Relaxed structures: Fe8Al2Si

Films of Fe8Al2Si with (001) faces were cut to different thicknesses. Each has the bulk's composition, and bare surfaces. Indices refer to the conventional cell of the ordered crystal (C2/m). The in-plane lattice was held at the bulk's, and all atoms relaxed.

The (001) surface of Fe8Al2Si (C2/m), 5.3 Å film, spin-polarized, relaxed in PBEsol:
11
Lattice="3.9164 0 0 -1.9582 5.8024 0 0 0 17.7264" pbc="T T F"
Fe 0 2.988 6.564
Al 0 5.612 6.836
Fe 1.958 4.235 7.456
Fe 1.958 1.984 7.891
Fe 0 0.755 8.289
Si 0 3.107 8.863
Fe 0 5.458 9.437
Fe 1.958 4.229 9.835
Fe 1.958 1.978 10.27
Al 0 0.602 10.89
Fe 0 3.226 11.162

The (001) surface of Fe8Al2Si (C2/m), 10.6 Å film, spin-polarized, relaxed in PBEsol:
22
Lattice="3.9164 0 0 -1.9582 5.8024 0 0 0 23.008" pbc="T T F"
Fe 0 2.939 6.669
Al 0 5.414 6.823
Fe 1.958 1.88 7.538
Fe 1.958 4.161 7.816
Fe 0 0.743 8.201
Si 0 3.166 8.976
Fe 0 5.559 9.348
Fe 1.958 2.147 9.8
Fe 1.958 4.464 10.291
Al 0 1.054 10.74
Fe 0 3.512 11.264
Fe 1.958 0.006 11.745
Al 1.958 2.463 12.268
Fe 1.958 4.856 12.717
Fe 0 1.37 13.208
Fe 0 3.761 13.66
Si 1.958 0.352 14.032
Fe 1.958 2.774 14.807
Fe 1.958 5.159 15.192
Fe 0 1.637 15.47
Al 0 3.906 16.185
Fe 1.958 0.579 16.339

The (001) surface of Fe8Al2Si (C2/m), 15.8 Å film, spin-polarized, relaxed in PBEsol:
33
Lattice="3.9164 0 0 -1.9582 5.8024 0 0 0 28.2897" pbc="T T F"
Fe 0 2.929 6.654
Al 0 5.408 6.823
Fe 1.958 1.874 7.531
Fe 1.958 4.154 7.797
Fe 0 0.743 8.204
Si 0 3.171 8.963
Fe 0 5.568 9.352
Fe 1.958 2.153 9.794
Fe 1.958 4.476 10.269
Al 0 1.066 10.765
Fe 0 3.53 11.255
Fe 1.958 0.025 11.779
Al 1.958 2.464 12.24
Fe 1.958 4.876 12.674
Fe 0 1.404 13.276
Fe 0 3.809 13.623
Si 1.958 0.411 14.145
Fe 1.958 2.815 14.667
Fe 1.958 5.221 15.014
Fe 0 1.749 15.615
Al 0 4.16 16.05
Fe 1.958 0.797 16.511
Fe 1.958 3.094 17.035
Al 1.958 5.558 17.525
Fe 0 2.148 18.021
Fe 0 4.471 18.496
Fe 1.958 1.056 18.938
Si 1.958 3.453 19.327
Fe 0 0.079 20.086
Fe 0 2.47 20.493
Fe 0 4.751 20.759
Al 1.958 1.217 21.466
Fe 1.958 3.695 21.636
